ZrTi2SnSe8 (P2/m)

The starting structure is that of ZrTiSe4 (P2/m), with half of the Zr replaced by Sn in one ordered arrangement.

How was it computed?
r2SCAN+D3(BJ): meta-GGA DFT (VASP), gave the structure
HSE06+D3(BJ): hybrid DFT (VASP), at the r2SCAN+D3(BJ) geometry
rev-vdW-DF2: plane-wave DFT (Quantum ESPRESSO), relaxed for itself

Computing times, on virtual CPUs of a shared Intel Xeon server
Method | k-points | One run
r2SCAN+D3(BJ) (VASP) | 4×4×4 | not given
rev-vdW-DF2 (Quantum ESPRESSO) | 4×4×4 | 5.7 min on 8 CPUs
HSE06+D3(BJ) (VASP) | 2×2×3 | not given
One run is the wall time to compute the 12-atom cell from scratch, at fixed geometry with those k-points, plus any analysis of its bands, orbitals and charges, which differs between methods.

Where are the atoms?
The crystal is monoclinic (P2/m). Its primitive cell in POSCAR format:
ZrTi2SnSe8
1.0
6.4238 0 -0.0112
0 7.4041 0
-0.0362 0 6.0603
Ti Se Zr Sn
2 8 1 1
Direct
0 0.7552 0
0 0.2448 0
0.3194 0.7527 0.2574
0.1552 0 0.7484
0.8448 0 0.2516
0.6806 0.7527 0.7426
0.3194 0.2473 0.2574
0.1526 0.5 0.7558
0.8474 0.5 0.2442
0.6806 0.2473 0.7426
0.5 0 0
0.5 0.5 0

Zr has 6 Se at 2.68 Å; Ti has 6 Se at 2.57 to 2.60 Å; Sn has 6 Se at 2.67 to 2.70 Å.

What does the calculation predict?
Property | Method and value
Band gap (eV) | r2SCAN+D3(BJ) gives 0.00, HSE06+D3(BJ) gives 0.20, rev-vdW-DF2 gives 0.00
Formation energy (eV/atom) | r2SCAN+D3(BJ) gives −1.100, rev-vdW-DF2 gives −0.947
Volume per atom (Å³) | r2SCAN+D3(BJ) gives 24.02, rev-vdW-DF2 gives 23.94

It has no band gap in r2SCAN+D3(BJ).